Relaxed structures: Ag9Zn2Al

One point defect at a time was put into Ag9Zn2Al: Ag-on-Zn antisite; Ag vacancy (site 3 of 4). The perfect cell has 24 atoms. Its lattice was held, and the atoms relaxed.

Ag9Zn2Al (P4/mmm), relaxed in r2SCAN:
{"group": "P4/mmm", "cell": {"a": 4.085, "c": 11.894}, "sites": [["Ag", "1a", 0, 0, 0], ["Ag", "2e", 0, 0.5, 0.5], ["Ag", "2g", 0, 0, 0.3339], ["Ag", "4i", 0, 0.5, 0.1666], ["Al", "1c", 0.5, 0.5, 0], ["Zn", "2h", 0.5, 0.5, 0.3327]]}

Ag9Zn2Al (P4/mmm), relaxed in PBEsol:
{"group": "P4/mmm", "cell": {"a": 4.045, "c": 11.781}, "sites": [["Ag", "1a", 0, 0, 0], ["Ag", "2e", 0, 0.5, 0.5], ["Ag", "2g", 0, 0, 0.334], ["Ag", "4i", 0, 0.5, 0.1668], ["Al", "1c", 0.5, 0.5, 0], ["Zn", "2h", 0.5, 0.5, 0.3332]]}

Ag9Zn2Al (P4/mmm), relaxed in r2SCAN+D3(BJ)-ATM+SOC:
{"group": "P4/mmm", "cell": {"a": 4.066, "c": 11.841}, "sites": [["Ag", "1a", 0, 0, 0], ["Ag", "2e", 0, 0.5, 0.5], ["Ag", "2g", 0, 0, 0.334], ["Ag", "4i", 0, 0.5, 0.1667], ["Al", "1c", 0.5, 0.5, 0], ["Zn", "2h", 0.5, 0.5, 0.3328]]}

A neutral Ag-on-Zn antisite in Ag9Zn2Al (P4/mmm), 24-atom cell, relaxed in r2SCAN:
{"group": "I4mm", "cell": {"a": 5.777, "c": 23.788}, "sites": [["Ag", "2a", 0, 0, 0.8332], ["Ag", "4b", 0, 0.5, 0.0007], ["Ag", "4b", 0, 0.5, 0.1664], ["Ag", "4b", 0, 0.5, 0.3329], ["Ag", "8c", 0.2475, 0.2475, 0.2487], ["Ag", "8c", 0.2479, 0.2479, 0.4178], ["Ag", "8c", 0.2499, 0.2499, 0.5835], ["Al", "2a", 0, 0, 0.5007], ["Al", "2a", 0, 0, 0.9997], ["Zn", "2a", 0, 0, 0.1658], ["Zn", "2a", 0, 0, 0.3333], ["Zn", "2a", 0, 0, 0.6672]]}

A neutral Ag-on-Zn antisite in Ag9Zn2Al (P4/mmm), 24-atom cell, relaxed in PBEsol:
{"group": "I4mm", "cell": {"a": 5.721, "c": 23.563}, "sites": [["Ag", "2a", 0, 0, 0.8331], ["Ag", "4b", 0, 0.5, 0.0007], ["Ag", "4b", 0, 0.5, 0.1664], ["Ag", "4b", 0, 0.5, 0.3329], ["Ag", "8c", 0.2477, 0.2477, 0.2488], ["Ag", "8c", 0.248, 0.248, 0.4176], ["Ag", "8c", 0.2499, 0.2499, 0.5836], ["Al", "2a", 0, 0, 0.5004], ["Al", "2a", 0, 0, 0.9997], ["Zn", "2a", 0, 0, 0.1664], ["Zn", "2a", 0, 0, 0.333], ["Zn", "2a", 0, 0, 0.6674]]}

A neutral Ag-on-Zn antisite in Ag9Zn2Al (P4/mmm), 24-atom cell, relaxed in r2SCAN+D3(BJ)-ATM+SOC:
{"group": "I4mm", "cell": {"a": 5.75, "c": 23.681}, "sites": [["Ag", "2a", 0, 0, 0.8331], ["Ag", "4b", 0, 0.5, 0.0007], ["Ag", "4b", 0, 0.5, 0.1664], ["Ag", "4b", 0, 0.5, 0.3329], ["Ag", "8c", 0.2475, 0.2475, 0.2487], ["Ag", "8c", 0.2479, 0.2479, 0.4178], ["Ag", "8c", 0.2499, 0.2499, 0.5835], ["Al", "2a", 0, 0, 0.5007], ["Al", "2a", 0, 0, 0.9997], ["Zn", "2a", 0, 0, 0.1659], ["Zn", "2a", 0, 0, 0.3333], ["Zn", "2a", 0, 0, 0.6672]]}

A neutral Ag vacancy (site 3 of 4) in Ag9Zn2Al (P4/mmm), 24-atom cell, relaxed in r2SCAN:
{"group": "I4mm", "cell": {"a": 5.777, "c": 23.788}, "sites": [["Ag", "2a", 0, 0, 0.1689], ["Ag", "2a", 0, 0, 0.3326], ["Ag", "2a", 0, 0, 0.4991], ["Ag", "2a", 0, 0, 0.6683], ["Ag", "2a", 0, 0, 0.9984], ["Ag", "8c", 0.2455, 0.2455, 0.7532], ["Ag", "8c", 0.2469, 0.2469, 0.9135], ["Ag", "8c", 0.2496, 0.2496, 0.0835], ["Al", "4b", 0, 0.5, 0.498], ["Zn", "4b", 0, 0.5, 0.1687], ["Zn", "4b", 0, 0.5, 0.333]]}

A neutral Ag vacancy (site 3 of 4) in Ag9Zn2Al (P4/mmm), 24-atom cell, relaxed in PBEsol:
{"group": "I4mm", "cell": {"a": 5.721, "c": 23.563}, "sites": [["Ag", "2a", 0, 0, 0.1688], ["Ag", "2a", 0, 0, 0.3326], ["Ag", "2a", 0, 0, 0.4991], ["Ag", "2a", 0, 0, 0.6682], ["Ag", "2a", 0, 0, 0.9985], ["Ag", "8c", 0.2458, 0.2458, 0.753], ["Ag", "8c", 0.2469, 0.2469, 0.9135], ["Ag", "8c", 0.2496, 0.2496, 0.0836], ["Al", "4b", 0, 0.5, 0.4981], ["Zn", "4b", 0, 0.5, 0.1689], ["Zn", "4b", 0, 0.5, 0.3328]]}

A neutral Ag vacancy (site 3 of 4) in Ag9Zn2Al (P4/mmm), 24-atom cell, relaxed in r2SCAN+D3(BJ)-ATM+SOC:
{"group": "I4mm", "cell": {"a": 5.75, "c": 23.681}, "sites": [["Ag", "2a", 0, 0, 0.1689], ["Ag", "2a", 0, 0, 0.3326], ["Ag", "2a", 0, 0, 0.499], ["Ag", "2a", 0, 0, 0.6682], ["Ag", "2a", 0, 0, 0.9984], ["Ag", "8c", 0.2453, 0.2453, 0.7533], ["Ag", "8c", 0.2467, 0.2467, 0.9133], ["Ag", "8c", 0.2496, 0.2496, 0.0835], ["Al", "4b", 0, 0.5, 0.498], ["Zn", "4b", 0, 0.5, 0.1687], ["Zn", "4b", 0, 0.5, 0.333]]}
